Relaxed structures from a DFT study of In on Zn's site in ZnTe (F-43m)

They can include metastable forms and reference structures, such as a clean host or a free molecule. Learned potentials proposed many of the starting structures, and made any amorphous part.

A periodic cell (InTe27Zn26, charge +1), relaxed in r2SCAN+rVV10:
54
Lattice="9.1221 0 -9.1221 0 9.1221 -9.1221 9.1221 9.1221 0" pbc="T T T"
Te 13.687 13.686 -16.717
Te 16.667 16.649 -16.67
Te 10.737 10.723 -16.625
Te 10.64 7.596 -13.673
Te 7.603 10.633 -13.682
Te 13.685 10.65 -13.682
Te 10.648 13.686 -13.678
Te 16.719 13.684 -13.684
Te 13.683 16.721 -13.683
Zn 6.085 6.096 -12.157
Zn 9.122 9.13 -12.151
Zn 12.156 12.166 -12.152
Te 16.632 10.711 -10.735
Te 10.695 16.651 -10.7
Te 10.637 4.557 -10.637
Te 7.6 7.598 -10.643
Te 13.673 7.595 -10.642
Te 4.561 10.634 -10.64
Te 10.643 10.641 -10.643
Te 7.601 13.666 -10.643
Te 13.681 13.683 -10.647
In 9.128 0.049 -9.116
Zn 6.045 3.08 -9.088
Zn 3.069 6.056 -9.085
Zn 9.122 6.098 -9.12
Zn 6.091 9.129 -9.121
Zn 12.155 9.129 -9.12
Zn 9.124 12.159 -9.119
Te 7.606 4.557 -7.606
Te 4.566 7.597 -7.603
Te 10.643 7.598 -7.601
Te 7.6 10.639 -7.6
Te 13.682 10.634 -7.604
Te 10.643 13.671 -7.601
Zn 6.057 0.029 -6.055
Zn 3.045 3.041 -6.077
Zn 0.039 6.056 -6.051
Zn 6.078 6.075 -6.082
Zn 12.161 6.098 -6.083
Zn 9.124 9.128 -6.089
Zn 6.092 12.167 -6.087
Zn 9.085 3.087 -6.036
Zn 3.083 9.079 -6.036
Te 4.56 4.554 -4.561
Te 7.602 7.592 -4.573
Te 10.639 10.634 -4.562
Zn 3.067 0.031 -3.066
Zn 0.035 3.081 -3.077
Zn 9.083 6.055 -3.066
Zn 6.042 9.073 -3.082
Zn 6.076 3.04 -3.044
Zn 3.041 6.074 -3.041
Zn 3.082 3.085 -0.033
Zn 6.055 6.054 -0.039

A periodic cell (InTe27Zn26, charge -1), relaxed in r2SCAN+rVV10:
54
Lattice="9.1221 0 -9.1221 0 9.1221 -9.1221 9.1221 9.1221 0" pbc="T T T"
Zn 12.019 12.033 -18.158
Zn 15.143 15.157 -18.128
Te 10.381 10.407 -16.979
Te 13.588 13.587 -16.717
Te 16.588 16.632 -16.468
Zn 12.023 9.235 -15.341
Zn 9.21 12.041 -15.339
Zn 15.184 12.171 -15.188
Zn 12.182 15.197 -15.185
Zn 9.144 6.075 -15.129
Zn 6.06 9.181 -15.091
Te 13.613 10.627 -13.751
Te 10.648 13.598 -13.769
Te 10.67 7.634 -13.675
Te 7.638 10.691 -13.656
Te 16.725 13.668 -13.672
Te 13.704 16.718 -13.66
Zn 9.167 3.12 -12.163
Zn 9.139 9.143 -12.151
Zn 3.154 9.178 -12.176
Zn 15.192 9.247 -12.178
Zn 12.179 12.174 -12.182
Zn 9.245 15.174 -12.209
Zn 6.109 6.087 -12.139
Zn 12.181 6.135 -12.13
Zn 6.122 12.202 -12.123
Te 10.888 16.651 -10.756
Te 16.675 10.858 -10.684
Te 10.682 4.584 -10.611
Te 7.618 7.614 -10.626
Te 13.706 7.636 -10.602
Te 4.59 10.693 -10.603
Te 10.665 10.659 -10.625
Te 7.638 13.712 -10.606
Te 13.696 13.673 -10.642
Zn 6.079 3.128 -9.076
Zn 3.121 6.081 -9.101
Zn 9.143 6.101 -9.102
Zn 6.095 9.146 -9.103
Zn 12.186 9.16 -9.085
Zn 9.152 12.188 -9.096
Te 7.634 4.588 -7.559
Te 4.572 7.639 -7.569
Te 10.667 7.62 -7.578
Te 7.624 10.662 -7.58
Te 13.707 10.675 -7.562
Te 10.666 13.72 -7.582
Zn 3.069 3.095 -6.055
Zn 6.118 6.14 -6.059
Zn 9.163 9.164 -6.059
Te 4.596 4.605 -4.527
Te 7.648 7.64 -4.537
Te 10.687 10.675 -4.535
In 8.051 8.006 -1.053

A periodic cell (InTe27Zn26, atomic moments summing to 0.6 μB), relaxed in r2SCAN+rVV10:
54
Lattice="9.1221 0 -9.1221 0 9.1221 -9.1221 9.1221 9.1221 0" pbc="T T T"
Zn 15.161 15.173 -18.224
Te 10.644 10.659 -16.721
Te 13.645 13.64 -16.738
Te 16.557 16.583 -16.524
Zn 6.023 9.139 -15.121
Te 10.636 7.589 -13.675
Te 7.595 10.641 -13.665
Te 13.632 10.623 -13.733
Te 10.623 13.642 -13.718
Te 16.705 13.657 -13.705
Te 13.674 16.67 -13.693
Zn 12.179 6.098 -12.154
Zn 3.124 9.138 -12.22
Zn 9.117 9.117 -12.155
Zn 15.15 9.127 -12.214
Zn 12.142 12.147 -12.184
Zn 9.137 15.177 -12.2
Zn 15.203 15.178 -12.165
Zn 6.103 12.189 -12.141
Te 16.529 10.869 -10.834
Te 10.845 16.581 -10.808
Te 7.589 7.582 -10.654
Te 13.662 13.659 -10.663
Te 10.646 4.573 -10.649
Te 13.693 7.609 -10.627
Te 4.58 10.642 -10.647
Te 10.635 10.631 -10.64
Te 7.619 13.706 -10.623
Zn 6.018 3.099 -9.078
Zn 3.085 6.036 -9.104
Zn 9.116 6.091 -9.127
Zn 6.088 9.117 -9.126
Zn 12.164 9.135 -9.109
Zn 9.13 12.167 -9.113
Te 7.593 4.573 -7.598
Te 4.568 7.589 -7.606
Te 10.637 7.596 -7.606
Te 7.604 10.631 -7.608
Te 13.679 10.637 -7.58
Te 10.649 13.677 -7.594
Zn 9.093 3.027 -6.095
Zn 3.055 3.058 -6.066
Zn 6.09 6.098 -6.064
Zn 12.141 6.057 -6.099
Zn 3.009 9.095 -6.111
Zn 9.135 9.135 -6.079
Zn 6.061 12.145 -6.101
Zn 0.017 6.038 -6.039
Te 10.665 10.635 -4.564
Te 4.575 4.568 -4.546
Te 7.615 7.611 -4.549
Zn 0.044 3.097 -3.101
In 8.958 9.004 -0.165
Zn 3.026 3.027 -0.028

A periodic cell (InTe27Zn26, atomic moments summing to 0.6 μB), relaxed in r2SCAN+rVV10:
54
Lattice="9.1221 0 -9.1221 0 9.1221 -9.1221 9.1221 9.1221 0" pbc="T T T"
Te 13.678 13.679 -16.733
Te 10.757 10.785 -16.625
Te 16.575 16.629 -16.574
Zn 9.118 6.07 -15.183
Te 10.632 7.607 -13.69
Te 7.585 10.645 -13.678
Te 13.679 10.634 -13.693
Te 10.639 13.662 -13.699
Te 16.708 13.685 -13.699
Te 13.68 16.698 -13.701
Zn 6.078 6.086 -12.164
Zn 12.164 6.104 -12.173
Zn 9.115 9.132 -12.164
Zn 12.159 12.159 -12.17
Te 16.598 10.804 -10.764
Te 10.839 16.585 -10.834
Te 10.639 4.58 -10.659
Te 7.593 7.6 -10.65
Te 4.568 10.649 -10.657
Te 13.683 13.668 -10.656
Te 13.682 7.608 -10.643
Te 10.635 10.642 -10.645
Te 7.605 13.701 -10.641
In 9.137 18.201 -9.169
Zn 6.039 3.084 -9.091
Zn 3.08 6.051 -9.12
Zn 9.118 6.094 -9.128
Zn 15.178 6.073 -9.126
Zn 6.079 9.132 -9.129
Zn 12.158 9.132 -9.124
Zn 9.119 12.174 -9.126
Te 7.59 4.58 -7.602
Te 4.56 7.602 -7.612
Te 10.638 7.6 -7.608
Te 7.599 10.642 -7.61
Te 13.663 10.65 -7.597
Te 10.631 13.7 -7.613
Zn 3.029 3.068 -6.089
Zn 9.081 3.071 -6.061
Zn 6.077 6.101 -6.076
Zn 12.15 6.075 -6.093
Zn 3.055 9.114 -6.072
Zn 9.123 9.131 -6.09
Zn 6.072 12.164 -6.092
Zn 6.022 0.028 -6.037
Te 4.556 4.569 -4.565
Te 7.609 7.605 -4.562
Te 10.641 10.652 -4.577
Zn 3.105 0.036 -3.118
Zn 0.014 3.094 -3.091
Zn 9.119 6.055 -3.081
Zn 6.066 9.12 -3.061
Zn 6.085 3.066 -3.039
Zn 3.07 3.087 -0.042

A periodic cell (InTe27Zn26, charge -1), relaxed in r2SCAN+rVV10:
54
Lattice="9.1221 0 -9.1221 0 9.1221 -9.1221 9.1221 9.1221 0" pbc="T T T"
Zn 12.049 12.057 -18.147
Zn 15.168 15.174 -18.069
Te 10.423 10.446 -16.941
Te 13.61 13.606 -16.685
Te 16.632 16.643 -16.425
Zn 12.039 9.238 -15.316
Zn 9.213 12.054 -15.313
Zn 15.194 12.169 -15.163
Zn 12.173 15.198 -15.162
Zn 9.185 6.056 -15.098
Zn 6.07 9.184 -15.073
Te 13.618 10.632 -13.723
Te 10.648 13.602 -13.74
Te 16.731 13.672 -13.662
Te 13.708 16.708 -13.655
Te 10.696 7.631 -13.643
Te 7.642 10.697 -13.628
Zn 3.138 9.16 -12.168
Zn 15.183 9.246 -12.154
Zn 12.179 12.179 -12.155
Zn 9.231 15.168 -12.195
Zn 9.165 3.111 -12.15
Zn 6.111 6.087 -12.129
Zn 12.193 6.121 -12.101
Zn 9.144 9.14 -12.136
Zn 6.11 12.194 -12.099
Te 16.683 10.845 -10.662
Te 10.857 16.659 -10.733
Te 10.68 4.578 -10.599
Te 7.621 7.609 -10.611
Te 13.687 7.63 -10.563
Te 4.581 10.675 -10.596
Te 10.664 10.656 -10.606
Te 7.633 13.687 -10.583
Te 13.694 13.681 -10.63
Zn 6.08 3.126 -9.069
Zn 3.106 6.092 -9.096
Zn 9.138 6.089 -9.088
Zn 6.089 9.139 -9.093
Zn 12.168 9.156 -9.061
Zn 9.147 12.174 -9.075
Te 4.566 7.636 -7.561
Te 10.655 7.609 -7.561
Te 7.615 10.652 -7.564
Te 13.714 10.665 -7.556
Te 10.679 13.697 -7.57
Te 7.626 4.584 -7.542
Zn 6.101 6.133 -6.053
Zn 3.08 3.075 -6.038
Zn 9.152 9.152 -6.046
Te 4.595 4.594 -4.51
Te 7.629 7.629 -4.544
Te 10.679 10.665 -4.527
In 8.002 7.981 -1.081

A periodic cell (InTe64Zn63, charge +1), relaxed in r2SCAN+rVV10:
128
Lattice="-12.1628 0 12.1628 0 12.1628 12.1628 -12.1628 12.1628 0" pbc="T T T"
Zn -3.093 3.09 0.035
Zn -6.085 6.084 0.012
Zn -9.079 9.077 0.039
Zn -6.09 3.048 3.049
Zn -3.05 6.088 3.049
Zn -3.085 0.034 3.084
Zn -0.036 3.091 3.093
Zn -9.113 6.071 3.05
Zn -12.123 9.076 3.085
Zn -6.072 9.11 3.05
Zn -9.072 12.12 3.091
Te -4.561 4.559 4.561
Te -7.6 7.598 4.562
Te -10.64 10.637 4.575
Te -13.683 13.681 4.573
Zn -6.082 0.013 6.081
Zn -9.113 3.049 6.073
Zn -3.051 3.048 6.089
Zn -12.15 6.085 6.078
Zn -6.082 6.079 6.081
Zn -0.014 6.086 6.086
Zn -15.202 9.126 6.089
Zn -9.112 9.11 6.091
Zn -3.052 9.11 6.07
Zn -6.082 12.149 6.081
Zn -12.162 12.164 6.099
Zn -9.124 15.202 6.092
Te -7.601 4.559 7.602
Te -10.642 7.6 7.604
Te -4.562 7.597 7.601
Te -13.682 10.64 7.604
Te -7.603 10.639 7.603
Te -16.722 13.681 7.604
Te -10.642 13.681 7.605
Te -13.684 16.72 7.603
Zn -9.078 0.034 9.077
Zn -6.074 3.048 9.113
Zn -12.127 3.09 9.069
Zn -15.203 6.092 9.123
Zn -9.114 6.088 9.113
Zn -3.052 6.07 9.111
Zn -18.237 9.126 9.124
Zn -12.162 9.124 9.124
Zn -6.091 9.11 9.112
Zn -0.04 9.076 9.079
Zn -3.091 12.119 9.07
Zn -15.202 12.165 9.124
Zn -9.124 12.161 9.124
Zn -12.165 15.202 9.124
Zn -6.093 15.202 9.123
Zn -9.125 18.236 9.125
Te -10.642 4.568 10.642
Te -13.683 7.602 10.643
Te -7.603 7.6 10.642
Te -16.722 10.641 10.643
Te -10.642 10.64 10.643
Te -4.574 10.637 10.64
Te -19.753 13.681 10.643
Te -13.683 13.681 10.643
Te -7.604 13.681 10.642
Te -16.723 16.72 10.642
Te -10.642 16.719 10.642
Te -13.685 19.746 10.64
Zn -9.071 3.091 12.127
Zn -6.077 6.086 12.149
Zn -3.084 9.076 12.123
In -12.164 0.017 12.162
Zn -12.163 6.099 12.163
Zn -15.202 9.125 12.164
Zn -9.124 9.124 12.161
Zn -18.227 12.164 12.164
Zn -12.163 12.164 12.163
Zn -6.099 12.163 12.161
Zn -15.202 15.202 12.161
Zn -9.124 15.202 12.164
Zn -12.163 18.226 12.163
Te -13.683 4.568 13.684
Te -16.722 7.6 13.684
Te -10.642 7.601 13.684
Te -19.751 10.637 13.686
Te -13.683 10.64 13.683
Te -7.603 10.64 13.683
Te -16.721 13.681 13.684
Te -10.642 13.681 13.683
Te -4.572 13.68 13.683
Te -19.749 16.736 13.69
Te -13.683 16.719 13.684
Te -7.603 16.72 13.684
Te -10.641 19.747 13.685
Te -16.731 19.755 13.688
Te -22.712 13.768 13.777
Te -13.761 22.718 13.764
Zn -9.124 6.091 15.202
Zn -12.165 9.124 15.201
Zn -6.089 9.126 15.201
Zn -15.202 12.161 15.201
Zn -9.124 12.164 15.201
Zn -18.234 15.202 15.201
Zn -12.162 15.202 15.201
Zn -15.201 18.236 15.2
Te -13.684 7.6 16.722
Te -16.723 10.639 16.723
Te -10.643 10.64 16.722
Te -19.753 13.688 16.736
Te -13.684 13.681 16.721
Te -7.603 13.681 16.722
Te -22.798 16.736 16.74
Te -16.724 16.724 16.724
Te -10.642 16.72 16.723
Te -19.764 19.764 16.724
Te -13.688 19.755 16.732
Te -16.733 22.8 16.734
Zn -9.124 9.126 18.236
Zn -12.164 12.163 18.225
Zn -15.202 15.202 18.233
Zn -18.244 18.247 18.244
Te -13.685 10.636 19.75
Te -16.735 13.688 19.753
Te -10.642 13.68 19.752
Te -19.764 16.724 19.765
Te -13.691 16.735 19.75
Te -22.8 19.755 19.758
Te -16.724 19.764 19.765
Te -19.755 22.8 19.755
Te -13.777 13.77 22.711
Te -22.725 22.719 22.726
Te -16.738 16.735 22.798
Te -19.757 19.755 22.801

A periodic cell (InTe64Zn63, charge -1), relaxed in r2SCAN+rVV10:
128
Lattice="-12.1628 0 12.1628 0 12.1628 12.1628 -12.1628 12.1628 0" pbc="T T T"
Zn -6.077 3.044 3.036
Zn -9.129 6.095 3.035
Zn -12.158 9.076 3.113
Zn -15.267 12.19 3.136
Te -4.559 4.566 4.562
Te -7.602 7.607 4.561
Te -10.634 10.647 4.557
Te -13.679 13.701 4.562
Zn -6.135 12.162 6.029
Zn -9.126 3.044 6.086
Zn -3.035 3.044 6.08
Zn -6.077 6.095 6.085
Zn -9.131 9.134 6.076
Zn -12.174 12.158 6.061
Te -7.6 4.567 7.604
Te -10.646 7.598 7.602
Te -4.555 7.608 7.608
Te -13.687 10.64 7.6
Te -7.606 10.64 7.6
Te -16.727 13.682 7.599
Te -10.648 13.675 7.598
Te -13.685 16.723 7.599
Zn -6.084 3.044 9.129
Zn -12.146 3.114 9.08
Zn -9.127 6.082 9.132
Zn -12.168 9.123 9.119
Zn -6.085 9.132 9.131
Zn -21.19 12.189 9.064
Zn -15.207 12.161 9.119
Zn -9.124 12.167 9.12
Zn -12.161 15.205 9.117
Zn -6.093 15.201 9.109
Zn -15.196 18.243 9.131
Te -10.63 4.561 10.65
Te -13.684 7.6 10.641
Te -7.605 7.6 10.642
Te -16.726 10.64 10.64
Te -10.644 10.641 10.645
Te -19.764 13.702 10.649
Te -13.683 13.682 10.643
Te -7.606 13.681 10.647
Te -16.728 16.722 10.642
Te -10.644 16.719 10.645
Te -13.682 19.754 10.645
Te -4.573 10.644 10.651
In -1.058 11.073 11.114
Zn -15.247 3.119 12.18
Zn -6.15 6.018 12.164
Zn -12.172 6.067 12.155
Zn -21.213 9.079 12.168
Zn -15.206 9.123 12.157
Zn -9.124 9.121 12.167
Zn -18.265 12.158 12.153
Zn -12.163 12.167 12.163
Zn -6.082 12.166 12.168
Zn -21.413 15.083 12.229
Zn -15.209 15.205 12.165
Zn -9.12 15.21 12.162
Zn -12.164 18.247 12.162
Zn -6.08 18.242 12.16
Zn -15.258 21.239 12.252
Te -23.009 13.485 13.483
Te -13.676 4.562 13.699
Te -16.724 7.6 13.681
Te -10.647 7.596 13.68
Te -19.769 10.648 13.694
Te -13.68 10.642 13.682
Te -7.607 10.645 13.684
Te -16.728 13.675 13.678
Te -10.642 13.684 13.684
Te -4.558 13.685 13.685
Te -19.827 16.66 13.661
Te -13.681 16.718 13.682
Te -7.603 16.727 13.688
Te -16.801 19.687 13.695
Te -10.646 19.773 13.68
Te -13.817 22.699 13.938
Zn -21.41 12.233 15.08
Zn -24.26 15.085 15.08
Zn -15.194 6.084 15.201
Zn -18.249 9.135 15.195
Zn -12.159 9.121 15.203
Zn -6.101 9.109 15.206
Zn -15.205 12.168 15.203
Zn -9.119 12.165 15.207
Zn -18.283 15.185 15.193
Zn -12.164 15.21 15.206
Zn -21.3 18.208 15.192
Zn -15.222 18.225 15.207
Te -13.684 7.601 16.722
Te -16.726 10.642 16.72
Te -10.641 10.645 16.719
Te -19.822 13.651 16.668
Te -13.679 13.681 16.721
Te -7.601 13.69 16.724
Te -22.83 16.661 16.666
Te -16.748 16.698 16.711
Te -10.637 16.726 16.724
Te -19.781 19.737 16.71
Te -13.704 19.717 16.75
Te -16.769 22.785 16.753
Zn -12.163 6.022 18.182
Zn -15.195 9.134 18.243
Zn -9.121 9.109 18.227
Zn -12.155 12.168 18.245
Zn -6.087 12.164 18.242
Zn -21.297 15.186 18.207
Zn -15.218 15.2 18.233
Zn -18.255 18.231 18.235
Zn -12.166 18.239 18.248
Zn -15.21 21.279 18.242
Te -16.782 13.681 19.708
Te -19.779 16.7 19.742
Te -13.702 16.738 19.732
Te -22.796 19.691 19.693
Te -19.737 22.784 19.723
Te -13.673 10.646 19.753
Te -10.638 13.686 19.768
Te -16.733 19.752 19.757
Zn -24.237 21.247 21.237
Zn -15.225 12.25 21.263
Zn -21.282 18.228 21.268
Zn -15.208 18.243 21.281
Zn -18.245 21.279 21.279
Te -13.761 13.907 22.729
Te -22.557 22.708 22.682
Te -16.758 16.741 22.787
Te -19.739 19.72 22.786

A periodic cell (InTe64Zn63, atomic moments summing to 0.6 μB), relaxed in r2SCAN+rVV10:
128
Lattice="-12.1628 0 12.1628 0 12.1628 12.1628 -12.1628 12.1628 0" pbc="T T T"
Zn -3.105 3.117 0.029
Zn -6.084 6.085 0.013
Zn -9.053 9.068 0.017
Zn -6.083 3.05 3.049
Zn -0.01 3.048 3.048
Zn -9.116 6.087 3.047
Zn -9.125 12.158 3.038
Zn -3.11 0.023 3.131
Zn -3.041 6.094 3.052
Zn -12.147 9.069 3.108
Te -4.559 4.567 4.568
Te -7.596 7.605 4.567
Te -10.641 10.643 4.57
Te -13.684 13.69 4.578
Zn -6.079 0.011 6.083
Zn -9.114 3.05 6.08
Zn -3.041 3.057 6.096
Zn -12.149 6.084 6.079
Zn -6.071 6.096 6.092
Zn -0.006 6.065 6.065
Zn -15.203 9.12 6.089
Zn -9.116 9.126 6.087
Zn -12.164 12.165 6.092
Zn -6.105 12.156 6.059
Zn -9.128 15.2 6.074
Te -7.595 4.567 7.604
Te -10.639 7.604 7.604
Te -4.55 7.61 7.614
Te -13.683 10.641 7.606
Te -7.599 10.641 7.607
Te -16.721 13.688 7.605
Te -10.642 13.682 7.606
Te -13.683 16.73 7.612
Zn -9.032 0.023 9.053
Zn -12.135 3.116 9.059
Zn -6.067 3.057 9.122
Zn -15.202 6.084 9.123
Zn -9.112 6.094 9.122
Zn -18.237 9.12 9.123
Zn -12.161 9.125 9.124
Zn -6.07 9.133 9.13
Zn -15.203 12.166 9.123
Zn -9.12 12.166 9.125
Zn -12.161 15.207 9.125
Zn -6.089 15.204 9.12
Zn -9.122 18.239 9.12
Zn -15.188 18.263 9.138
Te -10.636 4.572 10.642
Te -13.682 7.603 10.643
Te -7.597 7.608 10.643
Te -16.719 10.641 10.643
Te -10.641 10.644 10.645
Te -19.748 13.69 10.642
Te -13.681 13.683 10.645
Te -7.601 13.682 10.649
Te -16.714 16.73 10.643
Te -10.642 16.724 10.648
Te -4.55 10.651 10.654
Te -13.669 19.786 10.658
In -0.132 12.035 12.029
Zn -9.114 3.048 12.154
Zn -12.163 6.093 12.162
Zn -6.099 6.065 12.157
Zn -15.201 9.125 12.165
Zn -9.12 9.127 12.165
Zn -18.233 12.164 12.162
Zn -12.16 12.168 12.166
Zn -6.079 12.172 12.172
Zn -15.201 15.207 12.165
Zn -9.12 15.209 12.166
Zn -12.157 18.249 12.169
Zn -15.253 21.245 12.182
Te -13.684 4.572 13.69
Te -16.722 7.604 13.687
Te -10.642 7.604 13.684
Te -19.755 10.643 13.685
Te -13.68 10.644 13.685
Te -7.601 10.646 13.685
Te -22.775 13.723 13.714
Te -16.72 13.682 13.684
Te -10.64 13.684 13.686
Te -4.561 13.688 13.695
Te -19.768 16.719 13.682
Te -13.678 16.724 13.683
Te -7.602 16.725 13.691
Te -16.761 19.725 13.69
Te -10.638 19.768 13.688
Te -13.866 22.646 13.904
Zn -9.127 6.076 15.199
Zn -18.238 9.126 15.21
Zn -12.16 9.127 15.206
Zn -6.09 9.119 15.205
Zn -15.201 12.166 15.206
Zn -9.119 12.168 15.207
Zn -18.251 15.2 15.198
Zn -12.159 15.209 15.206
Zn -15.206 18.239 15.205
Te -13.683 7.608 16.729
Te -16.719 10.641 16.727
Te -10.641 10.646 16.725
Te -19.772 13.681 16.716
Te -13.677 13.682 16.725
Te -7.599 13.688 16.726
Te -22.807 16.719 16.72
Te -16.729 16.718 16.719
Te -10.635 16.725 16.724
Te -19.768 19.754 16.72
Te -13.69 19.732 16.754
Te -16.759 22.79 16.76
Zn -9.121 9.118 18.237
Zn -12.154 12.172 18.247
Zn -15.206 15.204 18.237
Zn -18.248 18.239 18.242
Zn -15.195 9.134 18.257
Te -16.764 13.686 19.724
Te -13.691 16.753 19.731
Te -22.799 19.726 19.728
Te -19.728 22.79 19.729
Te -13.671 10.653 19.778
Te -10.631 13.688 19.766
Te -19.77 16.717 19.759
Te -16.725 19.758 19.764
Zn -15.253 12.174 21.237
Zn -24.307 21.245 21.238
Te -13.858 13.904 22.632
Te -22.582 22.643 22.623
Te -16.758 16.753 22.797
Te -19.734 19.731 22.798

A periodic cell (InTe27Zn26, charge +1), relaxed in HSE06:
54
Lattice="9.1221 0 -9.1221 0 9.1221 -9.1221 9.1221 9.1221 0" pbc="T T T"
Te 13.692 13.69 -16.707
Te 16.654 16.643 -16.654
Te 10.743 10.73 -16.62
Te 10.641 7.597 -13.664
Te 7.604 10.634 -13.671
Te 13.685 10.658 -13.681
Te 10.659 13.69 -13.673
Te 16.709 13.689 -13.69
Te 13.684 16.709 -13.682
Zn 6.091 6.1 -12.152
Zn 9.123 9.128 -12.146
Zn 12.152 12.159 -12.146
Te 16.627 10.721 -10.741
Te 13.676 13.69 -10.656
Te 10.71 16.643 -10.714
Te 10.637 4.567 -10.637
Te 7.604 7.604 -10.637
Te 13.664 7.595 -10.643
Te 4.571 10.634 -10.638
Te 10.639 10.635 -10.637
Te 7.599 13.657 -10.644
In 9.127 0.038 -9.116
Zn 6.036 3.086 -9.084
Zn 3.072 6.05 -9.076
Zn 9.123 6.102 -9.12
Zn 6.095 9.128 -9.12
Zn 12.151 9.127 -9.121
Zn 9.123 12.155 -9.12
Te 7.604 4.567 -7.608
Te 4.578 7.597 -7.603
Te 10.639 7.604 -7.606
Te 7.606 10.636 -7.605
Te 13.671 10.634 -7.605
Te 10.643 13.659 -7.6
Zn 3.048 3.042 -6.074
Zn 6.076 6.071 -6.078
Zn 12.155 6.101 -6.089
Zn 9.122 9.127 -6.093
Zn 6.096 12.16 -6.092
Zn 6.048 0.038 -6.046
Zn 9.082 3.092 -6.03
Zn 0.047 6.051 -6.048
Zn 3.089 9.073 -6.032
Te 4.56 4.551 -4.561
Te 7.6 7.595 -4.581
Te 10.639 10.634 -4.574
Zn 3.076 0.039 -3.075
Zn 0.039 3.087 -3.086
Zn 9.074 6.05 -3.071
Zn 6.037 9.07 -3.085
Zn 6.073 3.041 -3.046
Zn 3.044 6.071 -3.044
Zn 3.09 3.091 -0.036
Zn 6.051 6.051 -0.046

A periodic cell (InTe27Zn26, net moment 1 μB), relaxed in HSE06:
54
Lattice="9.1221 0 -9.1221 0 9.1221 -9.1221 9.1221 9.1221 0" pbc="T T T"
Zn 15.168 15.18 -18.225
Te 10.622 10.641 -16.743
Te 13.647 13.64 -16.741
Te 16.565 16.595 -16.534
Zn 6.03 9.14 -15.129
Te 10.639 7.59 -13.679
Te 7.595 10.642 -13.667
Te 13.634 10.614 -13.731
Te 10.62 13.642 -13.717
Te 16.709 13.659 -13.704
Te 13.675 16.677 -13.691
Zn 12.178 6.101 -12.15
Zn 3.116 9.139 -12.213
Zn 9.117 9.118 -12.158
Zn 15.162 9.131 -12.202
Zn 12.146 12.148 -12.182
Zn 9.138 15.182 -12.194
Zn 15.203 15.179 -12.165
Zn 6.104 12.191 -12.139
Te 16.559 10.844 -10.804
Te 10.835 16.594 -10.799
Te 7.591 7.584 -10.653
Te 13.661 13.66 -10.659
Te 10.645 4.566 -10.648
Te 13.697 7.61 -10.63
Te 4.576 10.643 -10.647
Te 10.637 10.632 -10.639
Te 7.619 13.709 -10.623
Zn 6.029 3.094 -9.085
Zn 3.08 6.047 -9.109
Zn 9.117 6.088 -9.126
Zn 6.085 9.117 -9.126
Zn 12.164 9.131 -9.114
Zn 9.127 12.168 -9.117
Te 7.594 4.567 -7.598
Te 4.564 7.59 -7.604
Te 10.638 7.596 -7.605
Te 7.604 10.632 -7.607
Te 13.682 10.637 -7.586
Te 10.646 13.684 -7.598
Zn 9.098 3.021 -6.101
Zn 3.05 3.057 -6.071
Zn 6.093 6.101 -6.064
Zn 12.145 6.059 -6.096
Zn 3.001 9.103 -6.119
Zn 9.13 9.131 -6.079
Zn 6.062 12.146 -6.096
Zn 0.013 6.048 -6.043
Te 10.659 10.636 -4.56
Te 4.572 4.567 -4.549
Te 7.613 7.611 -4.546
Zn 0.037 3.091 -3.091
In 8.951 8.988 -0.173
Zn 3.021 3.021 -0.022

A periodic cell (InTe27Zn26, charge -1), relaxed in HSE06:
54
Lattice="9.1221 0 -9.1221 0 9.1221 -9.1221 9.1221 9.1221 0" pbc="T T T"
Zn 12.019 12.034 -18.157
Zn 15.146 15.158 -18.127
Te 10.386 10.404 -16.974
Te 13.591 13.591 -16.717
Te 16.592 16.636 -16.477
Zn 12.025 9.231 -15.34
Zn 9.211 12.041 -15.34
Zn 15.186 12.172 -15.188
Zn 12.18 15.198 -15.185
Zn 9.146 6.079 -15.133
Zn 6.061 9.182 -15.097
Te 13.613 10.627 -13.752
Te 10.648 13.599 -13.766
Te 10.671 7.631 -13.672
Te 7.637 10.691 -13.657
Te 16.725 13.669 -13.673
Te 13.7 16.714 -13.661
Zn 9.167 3.117 -12.159
Zn 9.138 9.143 -12.152
Zn 3.146 9.18 -12.176
Zn 15.19 9.249 -12.178
Zn 12.179 12.175 -12.179
Zn 9.243 15.172 -12.21
Zn 6.108 6.087 -12.14
Zn 12.187 6.137 -12.13
Zn 6.121 12.205 -12.124
Te 10.882 16.651 -10.755
Te 16.678 10.848 -10.683
Te 10.686 4.588 -10.615
Te 7.62 7.614 -10.624
Te 13.705 7.636 -10.6
Te 4.59 10.692 -10.607
Te 10.663 10.659 -10.623
Te 7.638 13.707 -10.607
Te 13.693 13.676 -10.643
Zn 6.082 3.123 -9.076
Zn 3.116 6.085 -9.098
Zn 9.142 6.098 -9.102
Zn 6.094 9.144 -9.104
Zn 12.183 9.159 -9.087
Zn 9.149 12.185 -9.097
Te 7.629 4.589 -7.556
Te 4.575 7.635 -7.569
Te 10.666 7.619 -7.581
Te 7.624 10.659 -7.58
Te 13.706 10.676 -7.565
Te 10.665 13.718 -7.583
Zn 3.067 3.093 -6.055
Zn 6.118 6.141 -6.053
Zn 9.162 9.16 -6.061
Te 4.595 4.603 -4.529
Te 7.648 7.641 -4.538
Te 10.682 10.675 -4.536
In 8.073 8.029 -1.035
